Relaxed structures: CaSn4Se6

The outermost plane of Se on both faces of a (100) film of CaSn4Se6 was replaced by S or Te. The film has 33 atoms in its cell. They relaxed, at the in-plane lattice that an earlier step gave it.

A (100) film of CaSn4Se6, about 9 Å thick (on the ordered crystal's own axes), relaxed in PBEsol:
33
Lattice="5.7752 0 0 0 17.5539 0 0 0 18.7786" pbc="T T F"
Se 3.081 8.845 6.014
Se 0.198 0.068 6.423
Se 3.079 3.276 6.492
Se 0.195 5.969 6.51
Se 0.195 11.721 6.51
Se 3.079 14.414 6.492
Sn 0.186 2.727 6.558
Sn 3.077 6.034 6.643
Ca 0.193 8.845 6.553
Sn 3.077 11.656 6.643
Sn 0.186 14.963 6.558
Ca 0.193 0.068 9.389
Se 3.081 0.068 9.389
Sn 3.078 2.841 9.389
Se 0.19 3.064 9.389
Se 3.08 5.873 9.389
Sn 0.192 6.131 9.389
Se 0.19 8.845 9.389
Sn 0.192 11.559 9.389
Se 3.08 11.817 9.389
Se 0.19 14.626 9.389
Sn 3.078 14.85 9.389
Sn 3.077 6.034 12.135
Sn 3.077 11.656 12.135
Sn 0.186 2.727 12.221
Ca 0.193 8.845 12.226
Sn 0.186 14.963 12.221
Se 3.079 3.276 12.287
Se 0.195 5.969 12.269
Se 0.195 11.721 12.269
Se 3.079 14.414 12.287
Se 0.198 0.068 12.356
Se 3.081 8.845 12.764

A (100) film of CaSn4Se6, about 9 Å thick (on the ordered crystal's own axes), relaxed in r2SCAN:
33
Lattice="5.7752 0 0 0 17.5539 0 0 0 18.7786" pbc="T T F"
Se 3.083 8.845 5.958
Se 0.2 0.068 6.389
Sn 0.18 2.713 6.514
Se 3.081 3.263 6.468
Se 0.201 5.977 6.497
Ca 0.194 8.845 6.514
Se 0.201 11.714 6.497
Se 3.081 14.427 6.468
Sn 0.18 14.978 6.514
Sn 3.072 6.014 6.623
Sn 3.072 11.677 6.623
Ca 0.194 0.068 9.389
Se 3.082 0.068 9.389
Sn 3.077 2.835 9.389
Se 0.189 3.05 9.389
Se 3.081 5.917 9.389
Sn 0.193 6.143 9.389
Se 0.186 8.845 9.389
Sn 0.193 11.547 9.389
Se 3.081 11.773 9.389
Se 0.189 14.641 9.389
Sn 3.077 14.855 9.389
Sn 3.072 6.014 12.156
Sn 3.072 11.677 12.156
Sn 0.18 2.713 12.265
Se 3.081 3.263 12.31
Se 0.201 5.977 12.282
Ca 0.194 8.845 12.265
Se 0.201 11.714 12.282
Se 3.081 14.427 12.31
Sn 0.18 14.978 12.265
Se 0.2 0.068 12.39
Se 3.083 8.845 12.82

A (100) film of CaSn4Se6, about 9 Å thick (on the ordered crystal's own axes), with S for the outermost Se, relaxed in PBEsol:
33
Lattice="5.7752 0 0 0 17.5539 0 0 0 19.7484" pbc="T T F"
S 3.079 8.845 6.683
Se 0.19 0.068 6.904
Sn 0.193 2.726 7.049
Se 3.079 3.333 7.031
Se 0.191 5.981 6.968
Ca 0.191 8.845 7.036
Se 0.191 11.709 6.968
Se 3.079 14.358 7.031
Sn 0.193 14.964 7.049
Sn 3.079 6.157 7.134
Sn 3.079 11.534 7.134
Ca 0.191 0.068 9.874
Se 3.079 0.068 9.874
Sn 3.08 2.837 9.874
Se 0.192 3.049 9.874
Se 3.079 5.802 9.874
Sn 0.191 6.126 9.874
Se 0.192 8.845 9.874
Sn 0.191 11.565 9.874
Se 3.079 11.889 9.874
Se 0.192 14.641 9.874
Sn 3.08 14.854 9.874
Sn 3.079 6.157 12.615
Sn 3.079 11.534 12.615
Sn 0.193 2.726 12.699
Se 3.079 3.333 12.718
Ca 0.191 8.845 12.712
Se 3.079 14.358 12.718
Sn 0.193 14.964 12.699
Se 0.19 0.068 12.845
Se 0.191 5.981 12.781
Se 0.191 11.709 12.781
S 3.079 8.845 13.065

A (100) film of CaSn4Se6, about 9 Å thick (on the ordered crystal's own axes), with S for the outermost Se, relaxed in r2SCAN:
33
Lattice="5.7752 0 0 0 17.5539 0 0 0 19.7484" pbc="T T F"
S 3.077 8.845 6.613
Se 0.188 0.068 6.861
Sn 0.199 2.711 7.007
Se 3.078 3.314 6.974
Se 0.188 5.994 6.956
Ca 0.19 8.845 6.994
Se 0.188 11.697 6.956
Se 3.078 14.376 6.974
Sn 0.199 14.979 7.007
Sn 3.079 6.123 7.118
Sn 3.079 11.567 7.118
Ca 0.191 0.068 9.874
Se 3.079 0.068 9.874
Sn 3.081 2.844 9.874
Se 0.193 3.045 9.874
Se 3.078 5.904 9.874
Sn 0.19 6.145 9.874
Se 0.194 8.845 9.874
Sn 0.19 11.545 9.874
Se 3.078 11.786 9.874
Se 0.193 14.645 9.874
Sn 3.081 14.846 9.874
Sn 3.079 6.123 12.631
Sn 3.079 11.567 12.631
Sn 0.199 2.711 12.741
Sn 0.199 14.979 12.741
Se 3.078 3.314 12.775
Se 0.188 5.994 12.793
Ca 0.19 8.845 12.754
Se 0.188 11.697 12.793
Se 3.078 14.376 12.775
Se 0.188 0.068 12.887
S 3.077 8.845 13.136

A (100) film of CaSn4Se6, about 9 Å thick (on the ordered crystal's own axes), with Te for the outermost Se, relaxed in PBEsol:
33
Lattice="5.7752 0 0 0 17.5539 0 0 0 19.7484" pbc="T T F"
Te 3.079 8.845 6.137
Se 0.186 0.068 6.911
Sn 0.195 2.721 7.041
Se 3.08 3.19 6.96
Se 0.191 5.948 7.016
Se 0.191 11.742 7.016
Se 3.08 14.5 6.96
Sn 0.195 14.97 7.041
Sn 3.078 5.899 7.105
Ca 0.191 8.845 7.074
Sn 3.078 11.792 7.105
Ca 0.19 0.068 9.874
Se 3.078 0.068 9.874
Sn 3.08 2.829 9.874
Se 0.193 3.064 9.874
Se 3.079 5.909 9.874
Sn 0.191 6.116 9.874
Se 0.191 8.845 9.874
Sn 0.191 11.574 9.874
Se 3.079 11.781 9.874
Se 0.193 14.626 9.874
Sn 3.08 14.861 9.874
Sn 3.078 5.899 12.643
Sn 3.078 11.792 12.643
Sn 0.195 2.721 12.707
Se 0.191 5.948 12.732
Ca 0.191 8.845 12.674
Se 0.191 11.742 12.732
Sn 0.195 14.97 12.707
Se 0.186 0.068 12.837
Se 3.08 3.19 12.788
Se 3.08 14.5 12.788
Te 3.079 8.845 13.611

A (100) film of CaSn4Se6, about 9 Å thick (on the ordered crystal's own axes), with Te for the outermost Se, relaxed in r2SCAN:
33
Lattice="5.7752 0 0 0 17.5539 0 0 0 19.7484" pbc="T T F"
Te 3.077 8.845 6.046
Se 0.187 0.068 6.881
Se 3.079 3.189 6.932
Se 3.079 14.502 6.932
Sn 0.197 2.707 6.994
Se 0.188 5.955 7.012
Ca 0.19 8.845 7.041
Se 0.188 11.735 7.012
Sn 0.197 14.983 6.994
Sn 3.081 5.889 7.083
Sn 3.081 11.801 7.083
Ca 0.19 0.068 9.874
Se 3.078 0.068 9.874
Sn 3.08 2.824 9.874
Se 0.193 3.05 9.874
Se 3.078 5.959 9.874
Sn 0.191 6.123 9.874
Se 0.193 8.845 9.874
Sn 0.191 11.567 9.874
Se 3.078 11.732 9.874
Se 0.193 14.64 9.874
Sn 3.08 14.867 9.874
Sn 3.081 5.889 12.665
Se 0.188 5.955 12.736
Ca 0.19 8.845 12.708
Se 0.188 11.735 12.736
Sn 3.081 11.801 12.665
Sn 0.197 2.707 12.754
Se 3.079 3.189 12.816
Se 3.079 14.502 12.816
Sn 0.197 14.983 12.754
Se 0.187 0.068 12.868
Te 3.077 8.845 13.703
